Relaxed structures: Cu2HgGeS4

In Cu2HgGeS4, one Cu atom in 8 was replaced by Si, Se or Bi. All runs used one cell of 32 atoms, in which the atoms and the lattice relaxed.

Cu2HgGeS4 (I-42m), relaxed in PBEsol:
{"group": "I-42m", "cell": {"a": 5.461, "c": 10.442}, "sites": [["Cu", "4d", 0, 0.5, 0.25], ["Ge", "2b", 0, 0, 0.5], ["Hg", "2a", 0, 0, 0], ["S", "8i", 0.2276, 0.2276, 0.3633]]}

Si substituting for Cu in Cu2HgGeS4 (I-42m), 1 in 8, relaxed in PBEsol:
32
Lattice="5.4962 -5.3441 -0.0902 5.5159 5.3638 -0.1654 5.2606 -0.0624 10.6353" pbc="T T T"
Hg 5.493 5.275 -0.037
S 4.414 -1.462 1.109
S 9.4 -1.406 1.257
S 7.044 1.625 1.259
S 7.123 -4.219 1.59
Cu 8.154 0.04 2.472
Cu 5.412 2.699 2.491
Cu 5.54 -2.856 2.647
Si 2.829 -0.529 2.747
S 6.7 -1.199 3.708
S 4.173 1.179 3.723
S 9.578 1.296 3.725
S 6.415 4.129 3.978
Hg 7.989 -2.853 5.161
Ge 5.427 -0.069 5.227
Hg 8.077 2.658 5.217
Ge 10.613 -0.032 5.267
S 9.634 4.171 6.54
S 12.03 1.21 6.568
S 9.363 -1.276 6.679
S 6.534 1.267 6.677
Cu 13.64 0.039 7.674
Cu 10.748 -2.656 7.84
Cu 10.862 2.724 7.785
Cu 8.002 0.044 7.906
S 12.359 -1.417 8.824
S 9.344 1.52 8.966
S 9.373 -3.938 9.131
S 6.81 -1.407 9.178
Hg 11.008 0.148 10.213
Ge 8.11 -2.674 10.54
Ge 7.936 2.562 10.5

Si substituting for Cu in Cu2HgGeS4 (I-42m), 1 in 8, relaxed in HSE06:
32
Lattice="5.5318 -5.4197 -0.086 5.5722 5.4611 -0.1738 5.3038 -0.0648 10.7819" pbc="T T T"
Hg 5.585 5.357 -0.013
S 4.401 -1.46 1.089
S 9.467 -1.424 1.202
S 7.15 1.687 1.196
S 7.234 -4.329 1.617
Cu 8.222 0.043 2.493
Cu 5.435 2.74 2.494
Cu 5.561 -2.931 2.688
Si 2.873 -0.517 2.804
S 6.692 -1.191 3.811
S 4.179 1.186 3.835
S 9.652 1.294 3.85
S 6.412 4.159 4.08
Hg 8.031 -2.796 5.278
Ge 5.442 -0.047 5.292
Ge 10.731 -0.009 5.328
Hg 8.129 2.729 5.286
S 12.139 1.237 6.59
S 9.743 4.259 6.555
S 9.487 -1.245 6.721
S 6.579 1.254 6.704
Cu 13.772 0.058 7.792
Cu 10.96 2.778 7.887
Cu 10.837 -2.7 7.952
Cu 8.08 0.042 8.026
S 12.457 -1.415 8.985
S 9.409 1.572 9.127
S 9.445 -3.991 9.331
S 6.899 -1.462 9.353
Hg 11.103 0.186 10.31
Ge 13.529 -2.794 10.542
Ge 8.197 -2.71 10.687

Bi substituting for Cu in Cu2HgGeS4 (I-42m), 1 in 8, relaxed in PBEsol:
{"group": "I-4", "cell": {"a": 7.892, "c": 21.232}, "sites": [["Bi", "2b", 0, 0, 0.5], ["Cu", "2a", 0, 0, 0], ["Cu", "2c", 0, 0.5, 0.25], ["Cu", "2d", 0, 0.5, 0.75], ["Cu", "4e", 0, 0, 0.2536], ["Cu", "4f", 0, 0.5, 0.5055], ["Ge", "8g", 0.2393, 0.2431, 0.8703], ["Hg", "8g", 0.2286, 0.7509, 0.8685], ["S", "8g", 0.0164, 0.287, 0.4315], ["S", "8g", 0.0181, 0.7537, 0.1982], ["S", "8g", 0.0216, 0.247, 0.9441], ["S", "8g", 0.0221, 0.748, 0.6939]]}

Bi substituting for Cu in Cu2HgGeS4 (I-42m), 1 in 8, relaxed in r2SCAN:
{"group": "I-4", "cell": {"a": 8.088, "c": 20.605}, "sites": [["Bi", "2b", 0, 0, 0.5], ["Cu", "2a", 0, 0, 0], ["Cu", "2c", 0, 0.5, 0.25], ["Cu", "2d", 0, 0.5, 0.75], ["Cu", "4e", 0, 0, 0.2538], ["Cu", "4f", 0, 0.5, 0.5066], ["Ge", "8g", 0.2428, 0.243, 0.8713], ["Hg", "8g", 0.2265, 0.7526, 0.8663], ["S", "8g", 0.0218, 0.2876, 0.4321], ["S", "8g", 0.0263, 0.7538, 0.1977], ["S", "8g", 0.0291, 0.7487, 0.6927], ["S", "8g", 0.0307, 0.2469, 0.9435]]}
